Crystal record: OsNi3B4 (Pm)

This crystal was derived from OsFe3B4 (Pm; itself made from FeB by substitution) by replacing Fe by Ni.

Method
VASP relaxed the cell in PBE, with PBE PAW potentials (B, Ni, Os), a 520 eV cutoff, Gaussian smearing of 0.1 eV. A copy was also relaxed with the machine-learned potential PET-OMat-S.

Computing times, on virtual CPUs of a shared server
Method | k-points | One run
PBE (VASP) | 10×13×7 | 91 s on 4 CPUs
MS2 (VASP) | 10×13×7 | 6.9 min on 6 CPUs
PET-OMat-S | n/a | 1.9 s on 1 CPU
One run is the wall time to compute the 8-atom cell from scratch, at fixed geometry with those k-points, plus any analysis of its bands, orbitals and charges, which differs between methods.

The density of states is a broadened average over interpolated bands, and can be 20% or more from the value at the Fermi level itself. The properties listed below are for a state with no moment on Ni.

Structure
The crystal is monoclinic (Pm). Its primitive cell in extended XYZ format, in Å:
8
Lattice="4.0414 0 0.0031 0 3.0078 0 -0.0009 0 5.6925" pbc="T T T"
B 3.561 1.504 0.155
B 0.466 0 5.487
B 1.525 0 2.71
B 2.466 1.504 3.06
Ni 1.547 1.504 0.895
Ni 2.496 0 4.671
Ni 0.508 1.504 3.953
Os 3.593 0 1.851

Properties
Property | Method and value
Formation energy (eV/atom) | PBE gives −0.207, PET-OMat-S gives −0.187
Volume per atom (Å³) | PBE gives 8.65, PET-OMat-S gives 8.62
Bulk modulus (GPa) | PET-OMat-S gives 274
Density of states within 0.4 eV of E_F (states/eV per atom) | PBE gives 0.37

It has no band gap in PBE, and the states at the Fermi level are mainly Ni d and Os d.

Stability
At 0 K, PET-OMat-S finds no imaginary vibration in a supercell of 32 atoms.